Relaxed structures: Fe2B

The amount of C in Fe2B was varied, by putting it in place of one B atom in cells of 48, 24 and 12 atoms. In each cell the atoms and the lattice relaxed.

Fe2B (I4/mcm), spin-polarized, relaxed in PBE (GPAW):
{"group": "I4/mcm", "cell": {"a": 5.069, "c": 4.245}, "sites": [["B", "4a", 0, 0, 0.25], ["Fe", "8h", 0.1666, 0.3334, 0.5]]}

Fe2B (I4/mcm), spin-polarized, relaxed in WC (SIESTA):
{"group": "I4/mcm", "cell": {"a": 5.016, "c": 4.208}, "sites": [["B", "4a", 0, 0, 0.25], ["Fe", "8h", 0.166, 0.334, 0.5]]}

C substituting for B in Fe2B (I4/mcm), 6.25% C, spin-polarized, relaxed in PBEsol (our DFT code):
{"group": "I422", "cell": {"a": 9.944, "c": 8.337}, "sites": [["B", "2b", 0, 0, 0.5], ["B", "4c", 0, 0.5, 0], ["B", "4d", 0, 0.5, 0.25], ["B", "4e", 0, 0, 0.2662], ["B", "8g", 0.2486, 0.2486, 0], ["B", "8j", 0.2499, 0.2501, 0.25], ["C", "2a", 0, 0, 0], ["Fe", "16k", 0.0813, 0.163, 0.1248], ["Fe", "16k", 0.0823, 0.3326, 0.8748], ["Fe", "16k", 0.0834, 0.169, 0.6239], ["Fe", "16k", 0.0835, 0.3329, 0.3749]]}

C substituting for B in Fe2B (I4/mcm), 12.5% C, spin-polarized, relaxed in PBEsol (our DFT code):
{"group": "I422", "cell": {"a": 7.015, "c": 8.359}, "sites": [["B", "2a", 0, 0, 0], ["B", "4c", 0, 0.5, 0], ["B", "4d", 0, 0.5, 0.25], ["B", "4e", 0, 0, 0.2353], ["C", "2b", 0, 0, 0.5], ["Fe", "16k", 0.0822, 0.2452, 0.3754], ["Fe", "16k", 0.0847, 0.2519, 0.8756]]}

C substituting for B in Fe2B (I4/mcm), 25% C, spin-polarized, relaxed in PBEsol (our DFT code):
{"group": "P4", "cell": {"a": 4.948, "c": 4.195}, "sites": [["B", "1a", 0, 0, 0.2384], ["B", "1a", 0, 0, 0.7631], ["B", "1b", 0.5, 0.5, 0.7257], ["C", "1b", 0.5, 0.5, 0.2809], ["Fe", "4d", 0.1653, 0.6683, 0.4988], ["Fe", "4d", 0.1746, 0.3383, 0.0032]]}

C substituting for B in Fe2B (I4/mcm), 25% C, spin-polarized, relaxed in PBE (GPAW):
{"group": "P4", "cell": {"a": 5.045, "c": 4.292}, "sites": [["B", "1a", 0, 0, 0.2241], ["B", "1a", 0, 0, 0.777], ["B", "1b", 0.5, 0.5, 0.7083], ["C", "1b", 0.5, 0.5, 0.2979], ["Fe", "4d", 0.1616, 0.6746, 0.4995], ["Fe", "4d", 0.1792, 0.3399, 0.0026]]}

C substituting for B in Fe2B (I4/mcm), 25% C, spin-polarized, relaxed in r2SCAN (VASP) (doubtful):
{"group": "P4", "cell": {"a": 5.047, "c": 4.308}, "sites": [["B", "1a", 0, 0, 0.2163], ["B", "1a", 0, 0, 0.7847], ["B", "1b", 0.5, 0.5, 0.6964], ["C", "1b", 0.5, 0.5, 0.3036], ["Fe", "4d", 0.1572, 0.6778, 0.501], ["Fe", "4d", 0.1823, 0.3434, 0.0027]]}

C substituting for B in Fe2B (I4/mcm), 25% C, spin-polarized, relaxed in WC (SIESTA):
{"group": "P4", "cell": {"a": 4.984, "c": 4.238}, "sites": [["B", "1a", 0, 0, 0.234], ["B", "1a", 0, 0, 0.7672], ["B", "1b", 0.5, 0.5, 0.7205], ["C", "1b", 0.5, 0.5, 0.2858], ["Fe", "4d", 0.1639, 0.6706, 0.4991], ["Fe", "4d", 0.1764, 0.3389, 0.003]]}
